Relaxed structures: Ga3NPSb

In Ga3NPSb, a fraction x of the Sb atoms was replaced by Bi. Every composition used one cell of 12 atoms with 2 of these sites, and the atoms and the lattice relaxed.

Ga3NPSb (P1), relaxed in PBEsol (our DFT code):
12
Lattice="-2.283 -3.7425 4.8215 2.2841 -3.7444 -4.8224 4.0092 1.8717 4.8286" pbc="T T T"
Ga 2.264 -3.745 -4.428
P 2.218 -3.743 -0.404
Ga -0.02 -3.744 0.394
N -0.526 -5.616 1.226
N -0.526 -1.872 1.226
Ga 3.817 -3.744 1.355
Sb 2.863 -5.615 2.854
Sb 2.862 -1.872 2.855
Ga 0.241 -5.614 3.023
Ga 0.241 -1.871 3.024
P -0.065 -3.742 4.418
Ga 1.533 -3.743 6.177

Ga3NPSb (P1), relaxed in SG4 (VASP):
12
Lattice="-2.2784 -3.7236 4.814 2.2797 -3.7262 -4.8153 4.0035 1.8626 4.8224" pbc="T T T"
Ga 2.263 -3.727 -4.41
P 2.211 -3.724 -0.402
Ga -0.016 -3.726 0.405
N -0.52 -5.588 1.221
N -0.52 -1.863 1.221
Ga 3.818 -3.725 1.338
Sb 2.857 -5.587 2.856
Sb 2.856 -1.862 2.857
Ga 0.232 -5.586 3.018
Ga 0.231 -1.861 3.018
P -0.068 -3.723 4.413
Ga 1.539 -3.724 6.152

Ga3NPSb (P1), relaxed in r2SCAN (our DFT code):
12
Lattice="-2.2819 -3.7786 4.8115 2.2819 -3.7788 -4.8117 4.0254 1.8895 4.8269" pbc="T T T"
Ga 2.26 -3.779 -4.436
P 2.227 -3.778 -0.402
Ga -0.021 -3.779 0.376
N -0.532 -5.668 1.229
N -0.532 -1.889 1.229
Ga 3.821 -3.779 1.381
Sb 2.874 -5.669 2.844
Sb 2.874 -1.89 2.844
Ga 0.252 -5.667 3.022
Ga 0.252 -1.889 3.023
P -0.055 -3.778 4.41
Ga 1.539 -3.779 6.192

Ga3NPSb (P1), relaxed in HSE06 (our DFT code):
12
Lattice="-2.2747 -3.7879 4.7963 2.2746 -3.7878 -4.7963 4.0369 1.894 4.823" pbc="T T T"
Ga 2.253 -3.787 -4.428
P 2.231 -3.787 -0.394
Ga -0.022 -3.787 0.369
N -0.529 -5.681 1.224
N -0.529 -1.894 1.224
Ga 3.829 -3.789 1.394
Sb 2.878 -5.683 2.839
Sb 2.878 -1.895 2.839
Ga 0.255 -5.681 3.015
Ga 0.255 -1.893 3.015
P -0.044 -3.787 4.402
Ga 1.554 -3.789 6.19

Ga6N2P2BiSb (P1), relaxed in SG4 (VASP):
12
Lattice="-2.3238 -3.6804 4.9176 2.3252 -3.6789 -4.9158 4.0123 1.8379 4.89" pbc="T T T"
Ga 2.341 -3.68 -4.452
Ga 2.457 -1.848 -1.842
P 2.216 -3.687 -0.419
Ga -0.003 -3.685 0.44
N -0.536 -5.527 1.248
Ga 3.878 -3.632 1.287
N -0.507 -1.842 1.264
Bi 2.843 -5.513 2.917
Sb 2.881 -1.829 2.924
Ga 0.231 -1.845 3.073
P -0.112 -3.684 4.486
Ga 1.53 -3.711 6.186

Ga6N2P2BiSb (P1), relaxed in r2SCAN (our DFT code):
12
Lattice="-2.3078 -3.7769 4.8641 2.3081 -3.779 -4.8655 4.0393 1.8897 4.8653" pbc="T T T"
Ga 2.31 -3.776 -4.443
P 2.237 -3.778 -0.411
Ga -0.018 -3.78 0.393
N -0.543 -5.67 1.239
N -0.52 -1.885 1.253
Ga 3.868 -3.749 1.353
Bi 2.868 -5.67 2.871
Sb 2.896 -1.888 2.871
Ga 0.179 -5.665 3.055
Ga 0.257 -1.888 3.053
P -0.072 -3.775 4.448
Ga 1.543 -3.809 6.202

Ga6N2P2BiSb (P1), relaxed in HSE06 (our DFT code):
12
Lattice="-2.302 -3.7849 4.851 2.3015 -3.7855 -4.8516 4.0457 1.8933 4.8598" pbc="T T T"
Ga 2.301 -3.783 -4.437
Ga 2.482 -1.892 -1.802
P 2.239 -3.787 -0.404
Ga -0.019 -3.789 0.387
N -0.541 -5.681 1.235
N -0.518 -1.891 1.247
Ga 3.873 -3.757 1.364
Bi 2.867 -5.677 2.868
Sb 2.898 -1.891 2.866
Ga 0.259 -1.894 3.044
P -0.065 -3.784 4.442
Ga 1.553 -3.811 6.202

Ga3NPBi (P1), relaxed in PBEsol (our DFT code):
12
Lattice="-2.3798 -3.643 5.028 2.3791 -3.6426 -5.028 4.0421 1.8218 4.9699" pbc="T T T"
Ga 2.407 -3.641 -4.546
P 2.231 -3.643 -0.446
Ga 0.027 -3.642 0.482
Ga 3.929 -3.643 1.23
N -0.533 -5.463 1.297
N -0.532 -1.821 1.297
Bi 2.878 -5.465 2.983
Bi 2.879 -1.822 2.983
Ga 0.144 -5.464 3.137
Ga 0.144 -1.821 3.137
P -0.149 -3.643 4.582
Ga 1.55 -3.643 6.258
